Relaxed structures from a DFT study of Mn on Mg's site in MgO (Fm-3m); neutral

They can include metastable forms, forms that only their symmetry keeps from distorting, and reference structures, such as a clean host or a free molecule. Many lattices were held, and may come from another functional.

A supercell with the defect (31 Mg, 1 Mn and 32 O atoms, net moment 5 μB), relaxed in r2SCAN:
64
Lattice="0 8.3859 0 -8.3859 0 0 0 0 8.3859" pbc="T T T"
O -6.234 0 0
Mg -4.193 0 0
O -2.151 0 0
Mn 0 0 0
Mg -6.281 2.104 0
O -4.193 2.103 0
Mg -2.104 2.104 0
O 0 2.151 0
O -6.282 4.193 0
Mg -4.193 4.193 0
O -2.103 4.193 0
Mg 0 4.193 0
O 0 6.234 0
Mg -6.281 6.282 0
O -4.193 6.282 0
Mg -2.104 6.281 0
Mg -6.282 0 2.104
O -4.193 0 2.103
Mg -2.104 0 2.104
O -6.291 2.095 2.095
Mg -4.193 2.097 2.097
O -2.095 2.095 2.095
Mg 0 2.104 2.104
Mg -6.289 4.193 2.097
O -4.193 4.193 2.098
Mg -2.097 4.193 2.097
O 0 4.193 2.103
O -6.291 6.291 2.095
Mg -4.193 6.289 2.097
O -2.095 6.291 2.095
Mg 0 6.282 2.104
O 0 0 2.151
O -6.282 0 4.193
Mg -4.193 0 4.193
O -2.103 0 4.193
Mg 0 0 4.193
Mg -6.289 2.097 4.193
O -4.193 2.098 4.193
Mg -2.097 2.097 4.193
O 0 2.103 4.193
O -6.287 4.193 4.193
Mg -4.193 4.193 4.193
O -2.098 4.193 4.193
Mg 0 4.193 4.193
Mg -6.289 6.289 4.193
O -4.193 6.287 4.193
Mg -2.097 6.289 4.193
O 0 6.282 4.193
O 0 0 6.234
Mg -6.281 0 6.282
O -4.193 0 6.282
Mg -2.104 0 6.282
O -6.291 2.095 6.291
Mg -4.193 2.097 6.289
O -2.095 2.095 6.291
Mg 0 2.104 6.282
Mg -6.289 4.193 6.289
O -4.193 4.193 6.287
Mg -2.097 4.193 6.289
O 0 4.193 6.282
O -6.291 6.291 6.291
Mg -4.193 6.289 6.289
O -2.095 6.291 6.291
Mg 0 6.281 6.282

A supercell with the defect (107 Mg, 1 Mn and 108 O atoms, net moment 5 μB), relaxed in r2SCAN:
216
Lattice="0 12.5789 0 -12.5789 0 0 0 0 12.5789" pbc="T T T"
O -10.423 0 0
Mg -8.369 0 0
O -6.289 0 0
Mg -4.21 0 0
O -2.155 0 0
Mn 0 0 0
Mg -10.474 2.105 0
O -8.38 2.102 0
Mg -6.289 2.101 0
O -4.199 2.102 0
Mg -2.104 2.104 0
O 0 2.155 0
O -10.477 4.199 0
Mg -8.383 4.196 0
O -6.289 4.196 0
Mg -4.195 4.196 0
O -2.102 4.199 0
Mg 0 4.21 0
Mg -10.477 6.289 0
O -8.383 6.289 0
Mg -6.289 6.289 0
O -4.196 6.289 0
Mg -2.101 6.289 0
O 0 6.289 0
O -10.477 8.38 0
Mg -8.383 8.383 0
O -6.289 8.383 0
Mg -4.196 8.383 0
O -2.102 8.38 0
Mg 0 8.369 0
O 0 10.423 0
Mg -10.474 10.474 0
O -8.38 10.477 0
Mg -6.289 10.477 0
O -4.199 10.477 0
Mg -2.105 10.474 0
Mg -10.474 0 2.105
O -8.38 0 2.102
Mg -6.289 0 2.101
O -4.199 0 2.102
Mg -2.104 0 2.105
O -10.483 2.096 2.096
Mg -8.384 2.097 2.097
O -6.289 2.098 2.098
Mg -4.195 2.097 2.097
O -2.095 2.095 2.096
Mg 0 2.105 2.105
Mg -10.481 4.195 2.097
O -8.385 4.193 2.098
Mg -6.289 4.194 2.098
O -4.193 4.193 2.098
Mg -2.097 4.195 2.097
O 0 4.199 2.102
O -10.481 6.289 2.098
Mg -8.385 6.289 2.098
O -6.289 6.289 2.098
Mg -4.194 6.289 2.098
O -2.098 6.289 2.098
Mg 0 6.29 2.101
Mg -10.482 8.384 2.097
O -8.385 8.385 2.097
Mg -6.289 8.385 2.098
O -4.193 8.385 2.097
Mg -2.097 8.384 2.097
O 0 8.38 2.102
O -10.483 10.483 2.095
Mg -8.384 10.482 2.097
O -6.289 10.481 2.098
Mg -4.195 10.482 2.097
O -2.096 10.483 2.095
Mg 0 10.474 2.104
O 0 0 2.156
O -10.477 0 4.199
Mg -8.383 0 4.196
O -6.289 0 4.196
Mg -4.196 0 4.196
O -2.102 0 4.199
Mg 0 0 4.21
Mg -10.481 2.097 4.195
O -8.385 2.098 4.193
Mg -6.289 2.098 4.194
O -4.193 2.098 4.193
Mg -2.097 2.097 4.195
O 0 2.102 4.199
O -10.481 4.193 4.193
Mg -8.385 4.193 4.193
O -6.289 4.194 4.194
Mg -4.193 4.193 4.193
O -2.097 4.193 4.193
Mg 0 4.196 4.196
Mg -10.481 6.289 4.194
O -8.385 6.289 4.194
Mg -6.289 6.289 4.194
O -4.193 6.289 4.194
Mg -2.097 6.289 4.194
O 0 6.289 4.196
O -10.481 8.385 4.193
Mg -8.385 8.385 4.193
O -6.289 8.385 4.193
Mg -4.193 8.385 4.193
O -2.098 8.385 4.193
Mg 0 8.383 4.196
Mg -10.482 10.482 4.195
O -8.385 10.481 4.193
Mg -6.289 10.481 4.194
O -4.193 10.481 4.193
Mg -2.097 10.482 4.195
O 0 10.477 4.199
Mg -10.477 0 6.289
O -8.383 0 6.289
Mg -6.289 0 6.289
O -4.196 0 6.289
Mg -2.101 0 6.289
O 0 0 6.289
O -10.481 2.098 6.29
Mg -8.385 2.098 6.29
O -6.289 2.097 6.289
Mg -4.194 2.098 6.289
O -2.098 2.098 6.29
Mg 0 2.101 6.29
Mg -10.481 4.194 6.29
O -8.385 4.193 6.289
Mg -6.289 4.194 6.289
O -4.193 4.193 6.289
Mg -2.097 4.194 6.29
O 0 4.196 6.29
O -10.481 6.289 6.289
Mg -8.385 6.289 6.289
O -6.289 6.289 6.289
Mg -4.194 6.289 6.289
O -2.097 6.289 6.289
Mg 0 6.289 6.289
Mg -10.481 8.385 6.289
O -8.385 8.385 6.289
Mg -6.289 8.385 6.289
O -4.194 8.385 6.289
Mg -2.098 8.385 6.289
O 0 8.383 6.289
O -10.481 10.481 6.289
Mg -8.385 10.481 6.289
O -6.289 10.481 6.289
Mg -4.194 10.481 6.289
O -2.098 10.481 6.289
Mg 0 10.477 6.289
O -10.477 0 8.38
Mg -8.383 0 8.383
O -6.289 0 8.383
Mg -4.196 0 8.383
O -2.102 0 8.38
Mg 0 0 8.369
Mg -10.482 2.097 8.384
O -8.385 2.097 8.386
Mg -6.289 2.097 8.385
O -4.193 2.097 8.385
Mg -2.097 2.097 8.384
O 0 2.102 8.38
O -10.481 4.193 8.386
Mg -8.385 4.193 8.386
O -6.289 4.193 8.385
Mg -4.193 4.193 8.385
O -2.097 4.193 8.386
Mg 0 4.195 8.383
Mg -10.481 6.289 8.385
O -8.385 6.289 8.385
Mg -6.289 6.289 8.385
O -4.193 6.289 8.385
Mg -2.097 6.289 8.385
O 0 6.289 8.383
O -10.481 8.385 8.385
Mg -8.385 8.385 8.385
O -6.289 8.385 8.385
Mg -4.193 8.385 8.385
O -2.098 8.385 8.385
Mg 0 8.383 8.383
Mg -10.482 10.482 8.384
O -8.385 10.481 8.385
Mg -6.289 10.481 8.385
O -4.193 10.481 8.385
Mg -2.097 10.481 8.384
O 0 10.477 8.38
O 0 0 10.423
Mg -10.474 0 10.474
O -8.38 0 10.477
Mg -6.289 0 10.477
O -4.199 0 10.477
Mg -2.105 0 10.474
O -10.483 2.095 10.483
Mg -8.384 2.097 10.482
O -6.289 2.097 10.481
Mg -4.195 2.097 10.482
O -2.095 2.095 10.483
Mg 0 2.104 10.474
Mg -10.481 4.195 10.482
O -8.385 4.193 10.481
Mg -6.289 4.194 10.481
O -4.193 4.193 10.481
Mg -2.097 4.195 10.482
O 0 4.199 10.477
O -10.481 6.289 10.481
Mg -8.385 6.289 10.481
O -6.289 6.289 10.481
Mg -4.194 6.289 10.481
O -2.098 6.289 10.481
Mg 0 6.289 10.477
Mg -10.482 8.384 10.482
O -8.385 8.385 10.481
Mg -6.289 8.385 10.481
O -4.193 8.385 10.481
Mg -2.097 8.383 10.482
O 0 8.38 10.477
O -10.483 10.483 10.483
Mg -8.384 10.482 10.482
O -6.289 10.481 10.481
Mg -4.195 10.481 10.482
O -2.095 10.483 10.483
Mg 0 10.474 10.474

A supercell with the defect (31 Mg, 1 Mn and 32 O atoms, net moment 5 μB), relaxed in HSE06 with r2SCAN's correction to the forces for the k-mesh:
64
Lattice="0 8.3936 0 -8.3936 0 0 0 0 8.3936" pbc="T T T"
O -6.24 0 0
Mg -4.197 0 0
O -2.152 0 0
Mn 0 0 0
Mg -6.287 2.107 0
O -4.197 2.105 0
Mg -2.106 2.106 0
O 0 2.153 0
O -6.288 4.197 0
Mg -4.197 4.197 0
O -2.105 4.197 0
Mg 0 4.197 0
O 0 6.241 0
Mg -6.287 6.287 0
O -4.197 6.288 0
Mg -2.106 6.287 0
Mg -6.287 0 2.107
O -4.197 0 2.106
Mg -2.106 0 2.107
O -6.296 2.097 2.097
Mg -4.197 2.099 2.099
O -2.097 2.097 2.097
Mg 0 2.107 2.107
Mg -6.294 4.197 2.099
O -4.197 4.197 2.1
Mg -2.099 4.197 2.099
O 0 4.197 2.106
O -6.296 6.296 2.097
Mg -4.197 6.294 2.099
O -2.097 6.296 2.097
Mg 0 6.287 2.107
O 0 0 2.153
O -6.288 0 4.197
Mg -4.197 0 4.197
O -2.105 0 4.197
Mg 0 0 4.197
Mg -6.294 2.099 4.197
O -4.197 2.1 4.197
Mg -2.099 2.099 4.197
O 0 2.105 4.197
O -6.293 4.197 4.197
Mg -4.197 4.197 4.197
O -2.1 4.197 4.197
Mg 0 4.197 4.197
Mg -6.294 6.294 4.197
O -4.197 6.293 4.197
Mg -2.099 6.294 4.197
O 0 6.288 4.197
O 0 0 6.241
Mg -6.287 0 6.287
O -4.197 0 6.288
Mg -2.106 0 6.287
O -6.296 2.097 6.297
Mg -4.197 2.099 6.295
O -2.097 2.097 6.297
Mg 0 2.107 6.287
Mg -6.294 4.197 6.295
O -4.197 4.197 6.293
Mg -2.099 4.197 6.295
O 0 4.197 6.288
O -6.296 6.296 6.297
Mg -4.197 6.294 6.295
O -2.097 6.296 6.297
Mg 0 6.287 6.287

A supercell with the defect (31 Mg, 1 Mn and 32 O atoms, net moment 5 μB), relaxed in PBEsol with r2SCAN's correction to the forces for the k-mesh:
64
Lattice="0 8.4158 0 -8.4158 0 0 0 0 8.4158" pbc="T T T"
O -6.262 0 0
Mg -4.208 0 0
O -2.153 0 0
Mn 0.001 0 0
Mg -6.306 2.109 0
O -4.208 2.109 0
Mg -2.109 2.109 0
O 0 2.153 0
O -6.306 4.208 0
Mg -4.208 4.208 0
O -2.109 4.208 0
Mg 0 4.208 0
Mg -6.306 6.306 0
O -4.208 6.306 0
Mg -2.109 6.306 0
O 0 6.263 0
Mg -6.306 0 2.109
O -4.208 0 2.11
Mg -2.109 0 2.109
O -6.313 2.102 2.102
Mg -4.208 2.104 2.104
O -2.102 2.102 2.102
Mg 0 2.109 2.109
Mg -6.312 4.208 2.104
O -4.208 4.208 2.106
Mg -2.104 4.208 2.104
O 0 4.208 2.11
O -6.313 6.313 2.102
Mg -4.208 6.312 2.104
O -2.102 6.313 2.102
Mg 0 6.306 2.109
O 0 0 2.153
O -6.306 0 4.208
Mg -4.208 0 4.208
O -2.109 0 4.208
Mg 0 0 4.208
Mg -6.312 2.104 4.208
O -4.208 2.105 4.208
Mg -2.104 2.104 4.208
O 0 2.109 4.208
O -6.31 4.208 4.208
Mg -4.208 4.208 4.208
O -2.105 4.208 4.208
Mg 0 4.208 4.208
Mg -6.312 6.312 4.208
O -4.208 6.31 4.208
Mg -2.104 6.312 4.208
O 0 6.306 4.208
Mg -6.306 0 6.306
O -4.208 0 6.306
Mg -2.109 0 6.306
O 0 0 6.263
O -6.313 2.102 6.314
Mg -4.208 2.104 6.312
O -2.102 2.102 6.314
Mg 0 2.109 6.306
Mg -6.312 4.208 6.312
O -4.208 4.208 6.31
Mg -2.104 4.208 6.312
O 0 4.208 6.306
O -6.313 6.313 6.314
Mg -4.208 6.312 6.312
O -2.102 6.313 6.314
Mg 0 6.306 6.306
